Relaxed structures: Sr2Al3Ge

In Sr2Al3Ge, every Al atom was replaced by Si, Zn or Ga. Each began in the structure of Sr2Al3Ge, and the atoms and the lattice relaxed within its symmetry.

Sr2Al3Ge (Pmm2), relaxed in PBEsol (our DFT code):
{"group": "Pmm2", "cell": {"a": 4.391, "b": 4.696, "c": 7.582}, "sites": [["Al", "1b", 0, 0.5, 0.3292], ["Al", "1b", 0, 0.5, 0.6656], ["Al", "1d", 0.5, 0.5, 0.8315], ["Ge", "1d", 0.5, 0.5, 0.1616], ["Sr", "1a", 0, 0, 0.0007], ["Sr", "1c", 0.5, 0, 0.4922]]}

Sr2Al3Ge (Pmm2), relaxed in AM05 (VASP):
{"group": "Pmm2", "cell": {"a": 4.401, "b": 4.709, "c": 7.596}, "sites": [["Al", "1b", 0, 0.5, 0.3294], ["Al", "1b", 0, 0.5, 0.6656], ["Al", "1d", 0.5, 0.5, 0.8312], ["Ge", "1d", 0.5, 0.5, 0.1615], ["Sr", "1a", 0, 0, 0], ["Sr", "1c", 0.5, 0, 0.493]]}

Sr2Al3Ge (Pmm2), relaxed in r2SCAN+D3(BJ) (our DFT code):
{"group": "Pmm2", "cell": {"a": 4.389, "b": 4.775, "c": 7.577}, "sites": [["Al", "1b", 0, 0.5, 0.3296], ["Al", "1b", 0, 0.5, 0.6659], ["Al", "1d", 0.5, 0.5, 0.8312], ["Ge", "1d", 0.5, 0.5, 0.1614], ["Sr", "1a", 0, 0, 0.0003], ["Sr", "1c", 0.5, 0, 0.4923]]}

Sr2Al3Ge (Pmm2), relaxed in MS-B86bl (VASP):
{"group": "Pmm2", "cell": {"a": 4.436, "b": 4.865, "c": 7.647}, "sites": [["Al", "1b", 0, 0.5, 0.3295], ["Al", "1b", 0, 0.5, 0.6664], ["Al", "1d", 0.5, 0.5, 0.831], ["Ge", "1d", 0.5, 0.5, 0.1614], ["Sr", "1a", 0, 0, 0.9995], ["Sr", "1c", 0.5, 0, 0.493]]}

Sr2Al3Ge (Pmm2), relaxed in HSE06 (our DFT code):
{"group": "Pmm2", "cell": {"a": 4.408, "b": 4.813, "c": 7.609}, "sites": [["Al", "1b", 0, 0.5, 0.3298], ["Al", "1b", 0, 0.5, 0.6661], ["Al", "1d", 0.5, 0.5, 0.8308], ["Ge", "1d", 0.5, 0.5, 0.1613], ["Sr", "1a", 0, 0, 0.9999], ["Sr", "1c", 0.5, 0, 0.4927]]}

Sr2Si3Ge (Pmm2), relaxed in PBEsol (our DFT code):
{"group": "Pmm2", "cell": {"a": 3.984, "b": 4.521, "c": 7.7}, "sites": [["Ge", "1d", 0.5, 0.5, 0.1618], ["Si", "1b", 0, 0.5, 0.3444], ["Si", "1b", 0, 0.5, 0.6564], ["Si", "1d", 0.5, 0.5, 0.8253], ["Sr", "1a", 0, 0, 0.994], ["Sr", "1c", 0.5, 0, 0.499]]}

Sr2Si3Ge (Pmm2), relaxed in AM05 (VASP):
{"group": "Pmm2", "cell": {"a": 3.988, "b": 4.535, "c": 7.711}, "sites": [["Ge", "1d", 0.5, 0.5, 0.1619], ["Si", "1b", 0, 0.5, 0.3453], ["Si", "1b", 0, 0.5, 0.6564], ["Si", "1d", 0.5, 0.5, 0.8246], ["Sr", "1a", 0, 0, 0.9933], ["Sr", "1c", 0.5, 0, 0.4993]]}

Sr2Si3Ge (Pmm2), relaxed in r2SCAN+D3(BJ) (our DFT code):
{"group": "Pmm2", "cell": {"a": 3.968, "b": 4.567, "c": 7.793}, "sites": [["Ge", "1d", 0.5, 0.5, 0.1677], ["Si", "1b", 0, 0.5, 0.3467], ["Si", "1b", 0, 0.5, 0.6536], ["Si", "1d", 0.5, 0.5, 0.8193], ["Sr", "1a", 0, 0, 0.9949], ["Sr", "1c", 0.5, 0, 0.4986]]}

Sr2Si3Ge (Pmm2), relaxed in HSE06 (our DFT code):
{"group": "Pmm2", "cell": {"a": 3.942, "b": 4.551, "c": 8.271}, "sites": [["Ge", "1d", 0.5, 0.5, 0.1906], ["Si", "1b", 0, 0.5, 0.3577], ["Si", "1b", 0, 0.5, 0.6425], ["Si", "1d", 0.5, 0.5, 0.7987], ["Sr", "1a", 0, 0, 0.9916], ["Sr", "1c", 0.5, 0, 0.4996]]}

Sr2Zn3Ge (Pmm2), relaxed in PBEsol (our DFT code):
{"group": "Pmm2", "cell": {"a": 4.278, "b": 4.446, "c": 7.637}, "sites": [["Ge", "1d", 0.5, 0.5, 0.1629], ["Sr", "1a", 0, 0, 0.007], ["Sr", "1c", 0.5, 0, 0.4886], ["Zn", "1b", 0, 0.5, 0.3276], ["Zn", "1b", 0, 0.5, 0.6587], ["Zn", "1d", 0.5, 0.5, 0.836]]}

Sr2Zn3Ge (Pmm2), relaxed in AM05 (VASP):
{"group": "Pmm2", "cell": {"a": 4.292, "b": 4.465, "c": 7.666}, "sites": [["Ge", "1d", 0.5, 0.5, 0.1629], ["Sr", "1a", 0, 0, 0.0072], ["Sr", "1c", 0.5, 0, 0.4886], ["Zn", "1b", 0, 0.5, 0.3274], ["Zn", "1b", 0, 0.5, 0.6584], ["Zn", "1d", 0.5, 0.5, 0.8363]]}

Sr2Zn3Ge (Pmm2), relaxed in r2SCAN+D3(BJ) (our DFT code):
{"group": "Pmm2", "cell": {"a": 4.28, "b": 4.48, "c": 7.655}, "sites": [["Ge", "1d", 0.5, 0.5, 0.1629], ["Sr", "1a", 0, 0, 0.0068], ["Sr", "1c", 0.5, 0, 0.4888], ["Zn", "1b", 0, 0.5, 0.3274], ["Zn", "1b", 0, 0.5, 0.6585], ["Zn", "1d", 0.5, 0.5, 0.8364]]}

Sr2Zn3Ge (Pmm2), relaxed in MS-B86bl (VASP):
{"group": "Pmm2", "cell": {"a": 4.354, "b": 4.582, "c": 7.738}, "sites": [["Ge", "1d", 0.5, 0.5, 0.1633], ["Sr", "1a", 0, 0, 0.0063], ["Sr", "1c", 0.5, 0, 0.4873], ["Zn", "1b", 0, 0.5, 0.3288], ["Zn", "1b", 0, 0.5, 0.6598], ["Zn", "1d", 0.5, 0.5, 0.8353]]}

Sr2Zn3Ge (Pmm2), relaxed in HSE06 (our DFT code):
{"group": "Pmm2", "cell": {"a": 4.338, "b": 4.521, "c": 7.878}, "sites": [["Ge", "1d", 0.5, 0.5, 0.1627], ["Sr", "1a", 0, 0, 0.0115], ["Sr", "1c", 0.5, 0, 0.4836], ["Zn", "1b", 0, 0.5, 0.326], ["Zn", "1b", 0, 0.5, 0.6563], ["Zn", "1d", 0.5, 0.5, 0.8406]]}

Sr2Ga3Ge (Pmm2), relaxed in PBEsol (our DFT code):
{"group": "Pmm2", "cell": {"a": 4.282, "b": 4.661, "c": 7.372}, "sites": [["Ga", "1b", 0, 0.5, 0.335], ["Ga", "1b", 0, 0.5, 0.6673], ["Ga", "1d", 0.5, 0.5, 0.8247], ["Ge", "1d", 0.5, 0.5, 0.1605], ["Sr", "1a", 0, 0, 0.9993], ["Sr", "1c", 0.5, 0, 0.4939]]}

Sr2Ga3Ge (Pmm2), relaxed in AM05 (VASP):
{"group": "Pmm2", "cell": {"a": 4.289, "b": 4.68, "c": 7.382}, "sites": [["Ga", "1b", 0, 0.5, 0.3352], ["Ga", "1b", 0, 0.5, 0.6673], ["Ga", "1d", 0.5, 0.5, 0.8245], ["Ge", "1d", 0.5, 0.5, 0.1605], ["Sr", "1a", 0, 0, 0.9991], ["Sr", "1c", 0.5, 0, 0.4941]]}

Sr2Ga3Ge (Pmm2), relaxed in r2SCAN+D3(BJ) (our DFT code):
{"group": "Pmm2", "cell": {"a": 4.275, "b": 4.705, "c": 7.377}, "sites": [["Ga", "1b", 0, 0.5, 0.3354], ["Ga", "1b", 0, 0.5, 0.6672], ["Ga", "1d", 0.5, 0.5, 0.8247], ["Ge", "1d", 0.5, 0.5, 0.1602], ["Sr", "1a", 0, 0, 0.9991], ["Sr", "1c", 0.5, 0, 0.494]]}

Sr2Ga3Ge (Pmm2), relaxed in HSE06 (our DFT code):
{"group": "Pmm2", "cell": {"a": 4.316, "b": 4.763, "c": 7.445}, "sites": [["Ga", "1b", 0, 0.5, 0.3351], ["Ga", "1b", 0, 0.5, 0.6674], ["Ga", "1d", 0.5, 0.5, 0.825], ["Ge", "1d", 0.5, 0.5, 0.1603], ["Sr", "1a", 0, 0, 0.9996], ["Sr", "1c", 0.5, 0, 0.4934]]}

Sr2Ga3Ge (Pmm2), held on the lattice of Sr2Al3Ge, relaxed in r2SCAN (our DFT code):
{"group": "Pmm2", "cell": {"a": 4.408, "b": 4.818, "c": 7.608}, "sites": [["Ga", "1b", 0, 0.5, 0.3357], ["Ga", "1b", 0, 0.5, 0.6675], ["Ga", "1d", 0.5, 0.5, 0.8242], ["Ge", "1d", 0.5, 0.5, 0.1601], ["Sr", "1a", 0, 0, 0.9997], ["Sr", "1c", 0.5, 0, 0.4935]]}

Sr2Ga3Ge (Pmm2), held on the lattice of Sr2Al3Ge, relaxed in PBEsol (our DFT code):
{"group": "Pmm2", "cell": {"a": 4.392, "b": 4.696, "c": 7.582}, "sites": [["Ga", "1b", 0, 0.5, 0.3354], ["Ga", "1b", 0, 0.5, 0.6672], ["Ga", "1d", 0.5, 0.5, 0.8245], ["Ge", "1d", 0.5, 0.5, 0.1604], ["Sr", "1a", 0, 0, 0], ["Sr", "1c", 0.5, 0, 0.4934]]}

Sr2Ga3Ge (Pmm2), held on the lattice of Sr2Al3Ge, relaxed in AM05 (VASP):
{"group": "Pmm2", "cell": {"a": 4.401, "b": 4.709, "c": 7.597}, "sites": [["Ga", "1b", 0, 0.5, 0.3354], ["Ga", "1b", 0, 0.5, 0.6672], ["Ga", "1d", 0.5, 0.5, 0.8244], ["Ge", "1d", 0.5, 0.5, 0.1604], ["Sr", "1a", 0, 0, 0.9998], ["Sr", "1c", 0.5, 0, 0.4936]]}

Sr2Ga3Ge (Pmm2), held on the lattice of Sr2Al3Ge, relaxed in r2SCAN+D3(BJ) (our DFT code):
{"group": "Pmm2", "cell": {"a": 4.389, "b": 4.775, "c": 7.578}, "sites": [["Ga", "1b", 0, 0.5, 0.3358], ["Ga", "1b", 0, 0.5, 0.6674], ["Ga", "1d", 0.5, 0.5, 0.8243], ["Ge", "1d", 0.5, 0.5, 0.1601], ["Sr", "1a", 0, 0, 0.9998], ["Sr", "1c", 0.5, 0, 0.4934]]}

Sr2Ga3Ge (Pmm2), held on the lattice of Sr2Al3Ge, relaxed in HSE06 (our DFT code):
{"group": "Pmm2", "cell": {"a": 4.408, "b": 4.813, "c": 7.609}, "sites": [["Ga", "1b", 0, 0.5, 0.3354], ["Ga", "1b", 0, 0.5, 0.6677], ["Ga", "1d", 0.5, 0.5, 0.8246], ["Ge", "1d", 0.5, 0.5, 0.1602], ["Sr", "1a", 0, 0, 0.0002], ["Sr", "1c", 0.5, 0, 0.4928]]}
